Relaxed structures: LaLuZrGa2

Hydrostatic pressure was applied to LaLuZrGa2. The atoms and the lattice relaxed at each pressure.

LaLuZrGa2 (I-4m2), relaxed in PBEsol (our DFT code):
{"group": "I-4m2", "cell": {"a": 4.403, "c": 12.349}, "sites": [["Ga", "4e", 0, 0, 0.3992], ["La", "2a", 0, 0, 0], ["Lu", "2c", 0, 0.5, 0.25], ["Zr", "2d", 0, 0.5, 0.75]]}

LaLuZrGa2 (I-4m2), relaxed in optB88-vdW (VASP):
{"group": "I-4m2", "cell": {"a": 4.456, "c": 12.444}, "sites": [["Ga", "4e", 0, 0, 0.3984], ["La", "2a", 0, 0, 0], ["Lu", "2c", 0, 0.5, 0.25], ["Zr", "2d", 0, 0.5, 0.75]]}

LaLuZrGa2 (I-4m2), relaxed in r2SCAN+SOC (our DFT code):
{"group": "I-4m2", "cell": {"a": 4.472, "c": 12.427}, "sites": [["Ga", "4e", 0, 0, 0.3988], ["La", "2a", 0, 0, 0], ["Lu", "2c", 0, 0.5, 0.25], ["Zr", "2d", 0, 0.5, 0.75]]}

LaLuZrGa2 (I-4m2), relaxed in r2SCAN-L (VASP):
{"group": "I-4m2", "cell": {"a": 4.47, "c": 12.405}, "sites": [["Ga", "4e", 0, 0, 0.3988], ["La", "2a", 0, 0, 0], ["Lu", "2c", 0, 0.5, 0.25], ["Zr", "2d", 0, 0.5, 0.75]]}

LaLuZrGa2 (I-4m2), relaxed in HSE06 (our DFT code):
{"group": "I-4m2", "cell": {"a": 4.488, "c": 12.501}, "sites": [["Ga", "4e", 0, 0, 0.3988], ["La", "2a", 0, 0, 0], ["Lu", "2c", 0, 0.5, 0.25], ["Zr", "2d", 0, 0.5, 0.75]]}

LaLuZrGa2 (I-4m2), relaxed in AM05 (SIESTA):
{"group": "I-4m2", "cell": {"a": 4.404, "c": 12.394}, "sites": [["Ga", "4e", 0, 0, 0.3992], ["La", "2a", 0, 0, 0], ["Lu", "2c", 0, 0.5, 0.25], ["Zr", "2d", 0, 0.5, 0.75]]}

LaLuZrGa2 (I-4m2), at 2 GPa, relaxed in r2SCAN (our DFT code):
{"group": "I-4m2", "cell": {"a": 4.428, "c": 12.348}, "sites": [["Ga", "4e", 0, 0, 0.3993], ["La", "2a", 0, 0, 0], ["Lu", "2c", 0, 0.5, 0.25], ["Zr", "2d", 0, 0.5, 0.75]]}

LaLuZrGa2 (I-4m2), at 2 GPa, relaxed in PBEsol (our DFT code):
{"group": "I-4m2", "cell": {"a": 4.359, "c": 12.274}, "sites": [["Ga", "4e", 0, 0, 0.3996], ["La", "2a", 0, 0, 0], ["Lu", "2c", 0, 0.5, 0.25], ["Zr", "2d", 0, 0.5, 0.75]]}

LaLuZrGa2 (I-4m2), at 2 GPa, relaxed in r2SCAN+SOC (our DFT code):
{"group": "I-4m2", "cell": {"a": 4.426, "c": 12.344}, "sites": [["Ga", "4e", 0, 0, 0.3993], ["La", "2a", 0, 0, 0], ["Lu", "2c", 0, 0.5, 0.25], ["Zr", "2d", 0, 0.5, 0.75]]}

LaLuZrGa2 (I-4m2), at 2 GPa, relaxed in HSE06 (our DFT code):
{"group": "I-4m2", "cell": {"a": 4.441, "c": 12.418}, "sites": [["Ga", "4e", 0, 0, 0.3993], ["La", "2a", 0, 0, 0], ["Lu", "2c", 0, 0.5, 0.25], ["Zr", "2d", 0, 0.5, 0.75]]}

LaLuZrGa2 (I-4m2), at 2 GPa, relaxed in AM05 (SIESTA):
{"group": "I-4m2", "cell": {"a": 4.359, "c": 12.326}, "sites": [["Ga", "4e", 0, 0, 0.3996], ["La", "2a", 0, 0, 0], ["Lu", "2c", 0, 0.5, 0.25], ["Zr", "2d", 0, 0.5, 0.75]]}

LaLuZrGa2 (I-4m2), at 4 GPa, relaxed in r2SCAN (our DFT code):
{"group": "I-4m2", "cell": {"a": 4.387, "c": 12.274}, "sites": [["Ga", "4e", 0, 0, 0.3997], ["La", "2a", 0, 0, 0], ["Lu", "2c", 0, 0.5, 0.25], ["Zr", "2d", 0, 0.5, 0.75]]}

LaLuZrGa2 (I-4m2), at 4 GPa, relaxed in PBEsol (our DFT code):
{"group": "I-4m2", "cell": {"a": 4.318, "c": 12.208}, "sites": [["Ga", "4e", 0, 0, 0.4], ["La", "2a", 0, 0, 0], ["Lu", "2c", 0, 0.5, 0.25], ["Zr", "2d", 0, 0.5, 0.75]]}

LaLuZrGa2 (I-4m2), at 4 GPa, relaxed in r2SCAN+SOC (our DFT code):
{"group": "I-4m2", "cell": {"a": 4.384, "c": 12.271}, "sites": [["Ga", "4e", 0, 0, 0.3997], ["La", "2a", 0, 0, 0], ["Lu", "2c", 0, 0.5, 0.25], ["Zr", "2d", 0, 0.5, 0.75]]}

LaLuZrGa2 (I-4m2), at 4 GPa, relaxed in HSE06 (our DFT code):
{"group": "I-4m2", "cell": {"a": 4.398, "c": 12.344}, "sites": [["Ga", "4e", 0, 0, 0.3997], ["La", "2a", 0, 0, 0], ["Lu", "2c", 0, 0.5, 0.25], ["Zr", "2d", 0, 0.5, 0.75]]}

LaLuZrGa2 (I-4m2), at 4 GPa, relaxed in AM05 (SIESTA):
{"group": "I-4m2", "cell": {"a": 4.319, "c": 12.257}, "sites": [["Ga", "4e", 0, 0, 0.3998], ["La", "2a", 0, 0, 0], ["Lu", "2c", 0, 0.5, 0.25], ["Zr", "2d", 0, 0.5, 0.75]]}

LaLuZrGa2 (I-4m2), at 8 GPa, relaxed in r2SCAN (our DFT code):
{"group": "I-4m2", "cell": {"a": 4.314, "c": 12.149}, "sites": [["Ga", "4e", 0, 0, 0.4004], ["La", "2a", 0, 0, 0], ["Lu", "2c", 0, 0.5, 0.25], ["Zr", "2d", 0, 0.5, 0.75]]}

LaLuZrGa2 (I-4m2), at 8 GPa, relaxed in PBEsol (our DFT code):
{"group": "I-4m2", "cell": {"a": 4.247, "c": 12.096}, "sites": [["Ga", "4e", 0, 0, 0.4006], ["La", "2a", 0, 0, 0], ["Lu", "2c", 0, 0.5, 0.25], ["Zr", "2d", 0, 0.5, 0.75]]}

LaLuZrGa2 (I-4m2), at 8 GPa, relaxed in optB88-vdW (VASP):
{"group": "I-4m2", "cell": {"a": 4.295, "c": 12.164}, "sites": [["Ga", "4e", 0, 0, 0.4], ["La", "2a", 0, 0, 0], ["Lu", "2c", 0, 0.5, 0.25], ["Zr", "2d", 0, 0.5, 0.75]]}

LaLuZrGa2 (I-4m2), at 8 GPa, relaxed in r2SCAN+SOC (our DFT code):
{"group": "I-4m2", "cell": {"a": 4.311, "c": 12.147}, "sites": [["Ga", "4e", 0, 0, 0.4003], ["La", "2a", 0, 0, 0], ["Lu", "2c", 0, 0.5, 0.25], ["Zr", "2d", 0, 0.5, 0.75]]}

LaLuZrGa2 (I-4m2), at 8 GPa, relaxed in r2SCAN-L (VASP):
{"group": "I-4m2", "cell": {"a": 4.314, "c": 12.129}, "sites": [["Ga", "4e", 0, 0, 0.4003], ["La", "2a", 0, 0, 0], ["Lu", "2c", 0, 0.5, 0.25], ["Zr", "2d", 0, 0.5, 0.75]]}

LaLuZrGa2 (I-4m2), at 8 GPa, relaxed in HSE06 (our DFT code):
{"group": "I-4m2", "cell": {"a": 4.323, "c": 12.224}, "sites": [["Ga", "4e", 0, 0, 0.4004], ["La", "2a", 0, 0, 0], ["Lu", "2c", 0, 0.5, 0.25], ["Zr", "2d", 0, 0.5, 0.75]]}

LaLuZrGa2 (I-4m2), at 8 GPa, relaxed in AM05 (SIESTA):
{"group": "I-4m2", "cell": {"a": 4.249, "c": 12.142}, "sites": [["Ga", "4e", 0, 0, 0.4005], ["La", "2a", 0, 0, 0], ["Lu", "2c", 0, 0.5, 0.25], ["Zr", "2d", 0, 0.5, 0.75]]}
